Relaxed structures: NbW2CN2

Biaxial strain was applied to NbW2CN2 in the (001) plane. Positive strain is tensile. Indices refer to the conventional cell of the ordered crystal (Cm). The atoms and the rest of the lattice relaxed, so that the only stress is the imposed one.

NbW2CN2 (Cm), relaxed in rev-vdW-DF2 (CP2K):
{"group": "Cm", "cell": {"a": 7.604, "b": 2.909, "c": 5.803, "beta": 102.14}, "sites": [["C", "2a", 0.2213, 0, 0.5606], ["N", "2a", 0.0531, 0.5, 0.8833], ["N", "2a", 0.3924, 0.5, 0.2234], ["Nb", "2a", 0.1675, 0, 0.1671], ["W", "2a", 0.3328, 0.5, 0.8304], ["W", "2a", 0.4996, 0, 0.502]]}

NbW2CN2 (Cm), -0.75% biaxial strain in the (001) plane, relaxed in PBEsol (Quantum ESPRESSO):
{"group": "Cm", "cell": {"a": 7.51, "b": 2.875, "c": 5.803, "beta": 101.99}, "sites": [["C", "2a", 0.2213, 0, 0.5598], ["N", "2a", 0.0537, 0.5, 0.8839], ["N", "2a", 0.3921, 0.5, 0.2236], ["Nb", "2a", 0.1674, 0, 0.167], ["W", "2a", 0.3328, 0.5, 0.8307], ["W", "2a", 0.4994, 0, 0.5017]]}

NbW2CN2 (Cm), -0.75% biaxial strain in the (001) plane, relaxed in rev-vdW-DF2 (CP2K):
{"group": "Cm", "cell": {"a": 7.547, "b": 2.887, "c": 5.828, "beta": 101.95}, "sites": [["C", "2a", 0.2214, 0, 0.5603], ["N", "2a", 0.0531, 0.5, 0.8829], ["N", "2a", 0.3925, 0.5, 0.2239], ["Nb", "2a", 0.1675, 0, 0.1674], ["W", "2a", 0.3327, 0.5, 0.8302], ["W", "2a", 0.4995, 0, 0.5019]]}

NbW2CN2 (Cm), +0.75% biaxial strain in the (001) plane, relaxed in PBEsol (Quantum ESPRESSO):
{"group": "Cm", "cell": {"a": 7.623, "b": 2.919, "c": 5.753, "beta": 102.36}, "sites": [["C", "2a", 0.2211, 0, 0.5603], ["N", "2a", 0.0536, 0.5, 0.8846], ["N", "2a", 0.392, 0.5, 0.2228], ["Nb", "2a", 0.1674, 0, 0.1664], ["W", "2a", 0.333, 0.5, 0.8309], ["W", "2a", 0.4995, 0, 0.5017]]}

NbW2CN2 (Cm), +0.75% biaxial strain in the (001) plane, relaxed in rev-vdW-DF2 (CP2K):
{"group": "Cm", "cell": {"a": 7.661, "b": 2.93, "c": 5.778, "beta": 102.32}, "sites": [["C", "2a", 0.2213, 0, 0.5608], ["N", "2a", 0.053, 0.5, 0.8836], ["N", "2a", 0.3923, 0.5, 0.223], ["Nb", "2a", 0.1675, 0, 0.1669], ["W", "2a", 0.3329, 0.5, 0.8304], ["W", "2a", 0.4997, 0, 0.5019]]}

NbW2CN2 (Cm), +1.5% biaxial strain in the (001) plane, relaxed in PBEsol (Quantum ESPRESSO):
{"group": "Cm", "cell": {"a": 7.68, "b": 2.94, "c": 5.729, "beta": 102.55}, "sites": [["C", "2a", 0.221, 0, 0.5606], ["N", "2a", 0.0536, 0.5, 0.8849], ["N", "2a", 0.392, 0.5, 0.2225], ["Nb", "2a", 0.1674, 0, 0.1661], ["W", "2a", 0.3331, 0.5, 0.8309], ["W", "2a", 0.4996, 0, 0.5017]]}

NbW2CN2 (Cm), +1.5% biaxial strain in the (001) plane, relaxed in rev-vdW-DF2 (CP2K):
{"group": "Cm", "cell": {"a": 7.718, "b": 2.952, "c": 5.754, "beta": 102.51}, "sites": [["C", "2a", 0.2212, 0, 0.5611], ["N", "2a", 0.053, 0.5, 0.8839], ["N", "2a", 0.3923, 0.5, 0.2227], ["Nb", "2a", 0.1674, 0, 0.1666], ["W", "2a", 0.333, 0.5, 0.8304], ["W", "2a", 0.4998, 0, 0.5019]]}

NbW2CN2 (Cm), +1.5% biaxial strain in the (001) plane, other dimensions held, relaxed in PBEsol (Quantum ESPRESSO):
{"group": "Cm", "cell": {"a": 7.68, "b": 2.94, "c": 5.781, "beta": 102.35}, "sites": [["C", "2a", 0.2212, 0, 0.5605], ["N", "2a", 0.0535, 0.5, 0.8845], ["N", "2a", 0.3921, 0.5, 0.2227], ["Nb", "2a", 0.1674, 0, 0.1665], ["W", "2a", 0.333, 0.5, 0.8306], ["W", "2a", 0.4996, 0, 0.5019]]}

NbW2CN2 (Cm), +1.5% biaxial strain in the (001) plane, other dimensions held, relaxed in rev-vdW-DF2 (CP2K):
{"group": "Cm", "cell": {"a": 7.718, "b": 2.952, "c": 5.807, "beta": 102.31}, "sites": [["C", "2a", 0.2213, 0, 0.561], ["N", "2a", 0.0529, 0.5, 0.8835], ["N", "2a", 0.3924, 0.5, 0.2229], ["Nb", "2a", 0.1674, 0, 0.167], ["W", "2a", 0.3329, 0.5, 0.8301], ["W", "2a", 0.4998, 0, 0.5021]]}
